Crystal record: Pb6S2Te3Se (C2)

Pb6S2Te3Se was derived from Pb3SSe2 (C2/c) by rearranging the S and Se atoms into a pattern of space group Immm, then replacing 75% of the Se by Te in an ordered pattern.

How was it computed?
We optimised the atoms and lattice with plane-wave HSE06 in VASP, keeping the symmetry. For comparison we relaxed it with r2SCAN (VASP).

Computing times, on virtual CPUs of a shared Intel Xeon server
Method | k-points | One run
HSE06 (VASP) | 2×2×2 | 7.1 min on 8 CPUs
r2SCAN (VASP) | 4×4×4 | 4.1 min on 4 CPUs
TPSSh (VASP) | 2×2×2 | 3.9 min on 12 CPUs
G0W0@r2SCAN (VASP) | 2×2×2 | 20 min on 16 CPUs
evGW0@r2SCAN (VASP) | 2×2×2 | 22 min on 16 CPUs
One run is the wall time to compute the 12-atom cell from scratch, at fixed geometry with those k-points, plus any analysis of its bands, orbitals and charges, which differs between methods. Semilocal runs correct the energies, forces and stresses of HSE06 (VASP) and TPSSh (VASP) for a coarse k-mesh, and a single run's time leaves them out.

A machine-learned potential finds that this structure, once disturbed, distorts and gains at least 6 meV per atom. Spin-orbit coupling is left out of the properties listed below, though the crystal holds Pb and Te. The formation energy's elemental references include the S8 molecule. The HSE06 k-mesh is coarse, which can put its gap about 0.05 eV off.

Where are the atoms?
The crystal is monoclinic (C2). Its primitive cell in fractional coordinates:
a, b, c = 7.702, 7.702, 7.714 Å; α, β, γ = 80.15°, 99.85°, 60.04°
S 0.3329 0.8329 0
S 0.837 0.337 0.5
Te 0.1615 0.6615 0.5
Te 0.5019 0.0019 0.5
Te 0.008 0.508 0
Se 0.6619 0.1619 0
Pb 0.7316 0.7555 0.2385
Pb 0.2555 0.2316 0.7615
Pb 0.9336 0.9415 0.7594
Pb 0.4415 0.4336 0.2406
Pb 0.594 0.5714 0.7437
Pb 0.0714 0.094 0.2563

What does the calculation predict?
Property | Method and value
Band gap (eV) | HSE06 gives 0.91, r2SCAN gives 0.75
Formation energy (eV/atom) | HSE06 gives −0.486, r2SCAN gives −0.559
Volume per atom (Å³) | HSE06 gives 31.05, r2SCAN gives 31.21

In HSE06 the valence edge is mainly Te p and Pb s; the conduction edge is mainly Pb p. The self-consistent evGW0@r2SCAN in the program VASP gives a band gap of 0.78 eV. PBEsol in the program GPAW disagrees on the band gap, giving 0.23 eV.

What is known of its stability?
At 0 K, the machine-learned potential PET-MAD-S 1.6 finds it unstable, with imaginary vibration at the zone centre (down to 84i cm⁻¹).